Relaxed structures: CrSn2

In CrSn2, every Cr atom was replaced by Mo or W. Each began in the structure of CrSn2, and the atoms and the lattice relaxed within its symmetry.

CrSn2 (Fddd), unstable to distortion according to a learned potential, relaxed in r2SCAN (our DFT code):
{"group": "Fddd", "origin": 2, "cell": {"a": 5.387, "b": 9.241, "c": 18.288}, "sites": [["Cr", "16g", 0.125, 0.125, 0.2518], ["Sn", "16f", 0.125, 0.2895, 0.125], ["Sn", "16g", 0.125, 0.125, 0.5444]]}

CrSn2 (Fddd), unstable to distortion according to a learned potential, relaxed in PBEsol (our DFT code):
{"group": "Fddd", "origin": 2, "cell": {"a": 5.337, "b": 9.189, "c": 18.18}, "sites": [["Cr", "16g", 0.125, 0.125, 0.4985], ["Sn", "16f", 0.125, 0.2902, 0.625], ["Sn", "16g", 0.125, 0.125, 0.044]]}

CrSn2 (Fddd), unstable to distortion according to a learned potential, relaxed in SG4 (VASP):
{"group": "Fddd", "origin": 2, "cell": {"a": 5.33, "b": 9.176, "c": 18.178}, "sites": [["Cr", "16g", 0.125, 0.125, 0.4985], ["Sn", "16f", 0.125, 0.2904, 0.625], ["Sn", "16g", 0.125, 0.125, 0.0441]]}

CrSn2 (Fddd), unstable to distortion according to a learned potential, relaxed in r2SCAN+rVV10 (our DFT code):
{"group": "Fddd", "origin": 2, "cell": {"a": 5.363, "b": 9.201, "c": 18.232}, "sites": [["Cr", "16g", 0.125, 0.125, 0.4983], ["Sn", "16f", 0.125, 0.2898, 0.625], ["Sn", "16g", 0.125, 0.125, 0.0445]]}

CrSn2 (Fddd), unstable to distortion according to a learned potential, relaxed in HSE06 (our DFT code):
{"group": "Fddd", "origin": 2, "cell": {"a": 5.376, "b": 9.176, "c": 18.17}, "sites": [["Cr", "16g", 0.125, 0.125, 0.4979], ["Sn", "16f", 0.125, 0.2891, 0.625], ["Sn", "16g", 0.125, 0.125, 0.0442]]}

MoSn2 (Fddd), relaxed in PBEsol (our DFT code):
{"group": "Fddd", "origin": 2, "cell": {"a": 5.484, "b": 9.524, "c": 18.741}, "sites": [["Mo", "16g", 0.125, 0.125, 0.2514], ["Sn", "16f", 0.125, 0.2915, 0.125], ["Sn", "16g", 0.125, 0.125, 0.5472]]}

MoSn2 (Fddd), relaxed in SG4 (VASP):
{"group": "Fddd", "origin": 2, "cell": {"a": 5.477, "b": 9.51, "c": 18.741}, "sites": [["Mo", "16g", 0.125, 0.125, 0.4986], ["Sn", "16f", 0.125, 0.2917, 0.625], ["Sn", "16g", 0.125, 0.125, 0.0473]]}

MoSn2 (Fddd), relaxed in r2SCAN+rVV10 (our DFT code):
{"group": "Fddd", "origin": 2, "cell": {"a": 5.506, "b": 9.567, "c": 18.802}, "sites": [["Mo", "16g", 0.125, 0.125, 0.4984], ["Sn", "16f", 0.125, 0.2907, 0.625], ["Sn", "16g", 0.125, 0.125, 0.0476]]}

MoSn2 (Fddd), relaxed in HSE06 (our DFT code):
{"group": "Fddd", "origin": 2, "cell": {"a": 5.495, "b": 9.534, "c": 18.796}, "sites": [["Mo", "16g", 0.125, 0.125, 0.4983], ["Sn", "16f", 0.125, 0.2903, 0.625], ["Sn", "16g", 0.125, 0.125, 0.0479]]}

WSn2 (Fddd), relaxed in SG4 (VASP):
{"group": "Fddd", "origin": 2, "cell": {"a": 5.483, "b": 9.505, "c": 18.836}, "sites": [["Sn", "16f", 0.125, 0.2921, 0.625], ["Sn", "16g", 0.125, 0.125, 0.0486], ["W", "16g", 0.125, 0.125, 0.4986]]}

WSn2 (Fddd), held on the lattice of CrSn2, relaxed in r2SCAN (our DFT code):
{"group": "Fddd", "origin": 2, "cell": {"a": 5.386, "b": 9.24, "c": 18.29}, "sites": [["Sn", "16f", 0.125, 0.2938, 0.625], ["Sn", "16g", 0.125, 0.125, 0.0487], ["W", "16g", 0.125, 0.125, 0.4989]]}

WSn2 (Fddd), held on the lattice of CrSn2, relaxed in PBEsol (our DFT code):
{"group": "Fddd", "origin": 2, "cell": {"a": 5.339, "b": 9.188, "c": 18.184}, "sites": [["Sn", "16f", 0.125, 0.2946, 0.625], ["Sn", "16g", 0.125, 0.125, 0.0486], ["W", "16g", 0.125, 0.125, 0.4991]]}

WSn2 (Fddd), held on the lattice of CrSn2, relaxed in SG4 (VASP):
{"group": "Fddd", "origin": 2, "cell": {"a": 5.33, "b": 9.176, "c": 18.177}, "sites": [["Sn", "16f", 0.125, 0.2948, 0.625], ["Sn", "16g", 0.125, 0.125, 0.0486], ["W", "16g", 0.125, 0.125, 0.4991]]}

WSn2 (Fddd), held on the lattice of CrSn2, relaxed in r2SCAN+rVV10 (our DFT code):
{"group": "Fddd", "origin": 2, "cell": {"a": 5.363, "b": 9.204, "c": 18.234}, "sites": [["Sn", "16f", 0.125, 0.294, 0.625], ["Sn", "16g", 0.125, 0.125, 0.0488], ["W", "16g", 0.125, 0.125, 0.4989]]}

WSn2 (Fddd), held on the lattice of CrSn2, relaxed in HSE06 (our DFT code):
{"group": "Fddd", "origin": 2, "cell": {"a": 5.375, "b": 9.18, "c": 18.169}, "sites": [["Sn", "16f", 0.125, 0.294, 0.625], ["Sn", "16g", 0.125, 0.125, 0.0488], ["W", "16g", 0.125, 0.125, 0.4989]]}
